Relaxed structures: Cu2Al3

In Cu2Al3, one Al atom in 27 (6-fold site) was replaced by Sc, Zr or Ta. All runs used one cell of 45 atoms, in which the atoms and the lattice relaxed.

Sc substituting for Al (6-fold site) in Cu2Al3 (P-3m1), 1 in 27, relaxed in r2SCAN:
{"group": "R-3m", "cell": {"a": 12.415, "c": 14.93}, "sites": [["Al", "6c", 0, 0, 0.3311], ["Al", "18f", 0, 0.3347, 0], ["Al", "18h", 0.1072, 0.5536, 0.5502], ["Al", "18h", 0.1102, 0.2203, 0.5489], ["Al", "18h", 0.1107, 0.2214, 0.2157], ["Cu", "18h", 0.1024, 0.5512, 0.721], ["Cu", "18h", 0.1104, 0.2208, 0.385], ["Cu", "18h", 0.111, 0.2219, 0.7189], ["Sc", "3a", 0, 0, 0]]}

Sc substituting for Al (6-fold site) in Cu2Al3 (P-3m1), 1 in 27, relaxed in PBEsol:
{"group": "R-3m", "cell": {"a": 12.408, "c": 14.891}, "sites": [["Al", "6c", 0, 0, 0.3303], ["Al", "18f", 0, 0.3349, 0], ["Al", "18h", 0.1081, 0.5541, 0.5499], ["Al", "18h", 0.1102, 0.2204, 0.5485], ["Al", "18h", 0.1107, 0.2215, 0.2153], ["Cu", "18h", 0.1023, 0.5512, 0.72], ["Cu", "18h", 0.1103, 0.2205, 0.3841], ["Cu", "18h", 0.1111, 0.2222, 0.7181], ["Sc", "3a", 0, 0, 0]]}

Zr substituting for Al (6-fold site) in Cu2Al3 (P-3m1), 1 in 27, relaxed in r2SCAN:
{"group": "R-3m", "cell": {"a": 12.427, "c": 14.974}, "sites": [["Al", "6c", 0, 0, 0.3291], ["Al", "18f", 0, 0.3346, 0], ["Al", "18h", 0.1077, 0.5539, 0.5507], ["Al", "18h", 0.1101, 0.2202, 0.5485], ["Al", "18h", 0.1108, 0.2216, 0.2165], ["Cu", "18h", 0.1003, 0.5502, 0.7232], ["Cu", "18h", 0.11, 0.22, 0.3846], ["Cu", "18h", 0.1108, 0.5554, 0.3854], ["Zr", "3a", 0, 0, 0]]}

Zr substituting for Al (6-fold site) in Cu2Al3 (P-3m1), 1 in 27, relaxed in PBEsol:
{"group": "R-3m", "cell": {"a": 12.421, "c": 14.927}, "sites": [["Al", "6c", 0, 0, 0.3281], ["Al", "18f", 0, 0.3351, 0], ["Al", "18h", 0.1089, 0.5544, 0.5504], ["Al", "18h", 0.1101, 0.2201, 0.5482], ["Al", "18h", 0.1109, 0.2217, 0.2158], ["Cu", "18h", 0.0999, 0.5499, 0.7219], ["Cu", "18h", 0.1098, 0.2196, 0.3838], ["Cu", "18h", 0.1105, 0.5553, 0.3848], ["Zr", "3a", 0, 0, 0]]}

Ta substituting for Al (6-fold site) in Cu2Al3 (P-3m1), 1 in 27, relaxed in r2SCAN:
{"group": "R-3m", "cell": {"a": 12.363, "c": 15.014}, "sites": [["Al", "6c", 0, 0, 0.328], ["Al", "18f", 0, 0.3342, 0], ["Al", "18h", 0.1101, 0.2202, 0.885], ["Al", "18h", 0.1105, 0.5553, 0.884], ["Al", "18h", 0.1108, 0.2216, 0.5491], ["Cu", "18h", 0.1042, 0.5521, 0.7235], ["Cu", "18h", 0.1097, 0.5548, 0.3865], ["Cu", "18h", 0.1099, 0.2198, 0.3853], ["Ta", "3a", 0, 0, 0]]}

Ta substituting for Al (6-fold site) in Cu2Al3 (P-3m1), 1 in 27, relaxed in PBEsol:
{"group": "R-3m", "cell": {"a": 12.362, "c": 14.96}, "sites": [["Al", "6c", 0, 0, 0.3269], ["Al", "18f", 0, 0.3348, 0], ["Al", "18h", 0.1094, 0.2188, 0.8845], ["Al", "18h", 0.1102, 0.5551, 0.8832], ["Al", "18h", 0.1106, 0.2213, 0.5488], ["Cu", "18h", 0.1033, 0.5516, 0.7218], ["Cu", "18h", 0.1094, 0.5547, 0.386], ["Cu", "18h", 0.1097, 0.2193, 0.3845], ["Ta", "3a", 0, 0, 0]]}
